Relaxed structures: CoRhPt4

In CoRhPt4, every Rh atom was replaced by Si or Ir. Each began in the structure of CoRhPt4, and the atoms and the lattice relaxed within its symmetry.

CoRhPt4 (Cmmm), spin-polarized, relaxed in PBEsol (VASP) (doubtful):
{"group": "Cmmm", "cell": {"a": 3.826, "b": 11.549, "c": 3.835}, "sites": [["Co", "2a", 0, 0, 0], ["Pt", "4i", 0, 0.3409, 0], ["Pt", "4j", 0, 0.1616, 0.5], ["Rh", "2c", 0, 0.5, 0.5]]}

CoRhPt4 (Cmmm), spin-polarized, relaxed in TM (VASP):
{"group": "Cmmm", "cell": {"a": 3.835, "b": 11.593, "c": 3.846}, "sites": [["Co", "2a", 0, 0, 0], ["Pt", "4i", 0, 0.3404, 0], ["Pt", "4j", 0, 0.1626, 0.5], ["Rh", "2c", 0, 0.5, 0.5]]}

CoRhPt4 (Cmmm), spin-polarized, relaxed in LAK (VASP) (doubtful):
{"group": "Cmmm", "cell": {"a": 3.901, "b": 11.993, "c": 3.931}, "sites": [["Co", "2a", 0, 0, 0], ["Pt", "4i", 0, 0.3403, 0], ["Pt", "4j", 0, 0.1616, 0.5], ["Rh", "2c", 0, 0.5, 0.5]]}

CoSiPt4 (Cmmm), spin-polarized, relaxed in TM (VASP):
{"group": "Cmmm", "cell": {"a": 3.918, "b": 10.958, "c": 3.857}, "sites": [["Co", "2a", 0, 0, 0], ["Pt", "4i", 0, 0.348, 0], ["Pt", "4j", 0, 0.1542, 0.5], ["Si", "2c", 0, 0.5, 0.5]]}

CoIrPt4 (Cmmm), spin-polarized, relaxed in LAK (VASP) (doubtful):
{"group": "Cmmm", "cell": {"a": 3.924, "b": 11.905, "c": 3.925}, "sites": [["Co", "2a", 0, 0, 0], ["Ir", "2c", 0, 0.5, 0.5], ["Pt", "4i", 0, 0.3419, 0], ["Pt", "4j", 0, 0.1614, 0.5]]}
